Relaxed structures: Mg7Au2In

One point defect at a time was put into Mg7Au2In: Mg vacancy (2-fold site); In vacancy; Mg-on-Au antisite. The perfect cell has 50 atoms. Its lattice was held, and the atoms relaxed.

Mg7Au2In (I4/mmm), relaxed in r2SCAN (our DFT code):
{"group": "I4/mmm", "cell": {"a": 4.564, "c": 20.858}, "sites": [["Au", "4e", 0, 0, 0.1719], ["In", "2b", 0, 0, 0.5], ["Mg", "2a", 0, 0, 0], ["Mg", "4d", 0, 0.5, 0.25], ["Mg", "8g", 0, 0.5, 0.102]]}

Mg7Au2In (I4/mmm), relaxed in PBEsol (our DFT code):
{"group": "I4/mmm", "cell": {"a": 4.546, "c": 20.883}, "sites": [["Au", "4e", 0, 0, 0.1723], ["In", "2b", 0, 0, 0.5], ["Mg", "2a", 0, 0, 0], ["Mg", "4d", 0, 0.5, 0.25], ["Mg", "8g", 0, 0.5, 0.1024]]}

Mg7Au2In (I4/mmm), relaxed in GAM (VASP):
{"group": "I4/mmm", "cell": {"a": 4.573, "c": 21.929}, "sites": [["Au", "4e", 0, 0, 0.1754], ["In", "2b", 0, 0, 0.5], ["Mg", "2a", 0, 0, 0], ["Mg", "4d", 0, 0.5, 0.25], ["Mg", "8g", 0, 0.5, 0.0997]]}

A neutral In vacancy in Mg7Au2In (I4/mmm), 50-atom cell, relaxed in r2SCAN (our DFT code):
{"group": "I4/m", "cell": {"a": 10.205, "c": 20.858}, "sites": [["Au", "4e", 0, 0, 0.3263], ["Au", "16i", 0.0991, 0.7014, 0.1704], ["In", "8h", 0.1, 0.7003, 0.5], ["Mg", "2b", 0, 0, 0.5], ["Mg", "4d", 0, 0.5, 0.25], ["Mg", "8g", 0, 0.5, 0.102], ["Mg", "8h", 0.1026, 0.6943, 0], ["Mg", "16i", 0.0991, 0.1992, 0.3974], ["Mg", "16i", 0.0994, 0.1989, 0.0995], ["Mg", "16i", 0.1006, 0.2012, 0.2491]]}

A neutral In vacancy in Mg7Au2In (I4/mmm), 50-atom cell, relaxed in PBEsol (our DFT code):
{"group": "I4/m", "cell": {"a": 10.165, "c": 20.883}, "sites": [["Au", "4e", 0, 0, 0.326], ["Au", "16i", 0.0991, 0.7014, 0.1708], ["In", "8h", 0.1001, 0.7003, 0.5], ["Mg", "2b", 0, 0, 0.5], ["Mg", "4d", 0, 0.5, 0.25], ["Mg", "8g", 0, 0.5, 0.1021], ["Mg", "8h", 0.1024, 0.6949, 0], ["Mg", "16i", 0.0992, 0.1983, 0.0996], ["Mg", "16i", 0.0992, 0.1992, 0.3972], ["Mg", "16i", 0.1006, 0.2012, 0.2491]]}

A neutral Mg-on-Au antisite in Mg7Au2In (I4/mmm), 50-atom cell, relaxed in r2SCAN (our DFT code):
{"group": "I4", "cell": {"a": 10.205, "c": 20.858}, "sites": [["Au", "2a", 0, 0, 0.4284], ["Au", "8c", 0.099, 0.7015, 0.2707], ["Au", "8c", 0.1, 0.6993, 0.9287], ["In", "2a", 0, 0, 0.0995], ["In", "8c", 0.0991, 0.6997, 0.5993], ["Mg", "2a", 0, 0, 0.6003], ["Mg", "2a", 0, 0, 0.7797], ["Mg", "4b", 0, 0.5, 0.2013], ["Mg", "4b", 0, 0.5, 0.3489], ["Mg", "4b", 0, 0.5, 0.4975], ["Mg", "8c", 0.0949, 0.2001, 0.3495], ["Mg", "8c", 0.0981, 0.7, 0.099], ["Mg", "8c", 0.0995, 0.1987, 0.9996], ["Mg", "8c", 0.0997, 0.1992, 0.2006], ["Mg", "8c", 0.1024, 0.1987, 0.4981], ["Mg", "8c", 0.1033, 0.2053, 0.6984], ["Mg", "8c", 0.1108, 0.2186, 0.8551]]}

A neutral Mg-on-Au antisite in Mg7Au2In (I4/mmm), 50-atom cell, relaxed in PBEsol (our DFT code):
{"group": "I4", "cell": {"a": 10.165, "c": 20.883}, "sites": [["Au", "2a", 0, 0, 0.4278], ["Au", "8c", 0.0992, 0.7015, 0.2709], ["Au", "8c", 0.1, 0.6993, 0.9284], ["In", "2a", 0, 0, 0.0997], ["In", "8c", 0.099, 0.6999, 0.5993], ["Mg", "2a", 0, 0, 0.6001], ["Mg", "2a", 0, 0, 0.7812], ["Mg", "4b", 0, 0.5, 0.2017], ["Mg", "4b", 0, 0.5, 0.3488], ["Mg", "4b", 0, 0.5, 0.4971], ["Mg", "8c", 0.095, 0.2003, 0.3493], ["Mg", "8c", 0.0984, 0.6998, 0.099], ["Mg", "8c", 0.0993, 0.1984, 0.9992], ["Mg", "8c", 0.0997, 0.1994, 0.201], ["Mg", "8c", 0.1026, 0.1985, 0.4975], ["Mg", "8c", 0.103, 0.2045, 0.6991], ["Mg", "8c", 0.1108, 0.2189, 0.8553]]}

A neutral Mg-on-Au antisite in Mg7Au2In (I4/mmm), 50-atom cell, relaxed in GAM (VASP):
{"group": "I4", "cell": {"a": 10.227, "c": 21.929}, "sites": [["Au", "2a", 0, 0, 0.4249], ["Au", "8c", 0.0975, 0.7015, 0.2762], ["Au", "8c", 0.1015, 0.6985, 0.9254], ["In", "2a", 0, 0, 0.0991], ["In", "8c", 0.1001, 0.6989, 0.5998], ["Mg", "2a", 0, 0, 0.6028], ["Mg", "2a", 0, 0, 0.7702], ["Mg", "4b", 0, 0.5, 0.0002], ["Mg", "4b", 0, 0.5, 0.1999], ["Mg", "4b", 0, 0.5, 0.3503], ["Mg", "8c", 0.0988, 0.7011, 0.0989], ["Mg", "8c", 0.0991, 0.1985, 0.1993], ["Mg", "8c", 0.0997, 0.1989, 0.5012], ["Mg", "8c", 0.0999, 0.2003, 0.9997], ["Mg", "8c", 0.1003, 0.2024, 0.8513], ["Mg", "8c", 0.1009, 0.1995, 0.3506], ["Mg", "8c", 0.1046, 0.207, 0.6982]]}
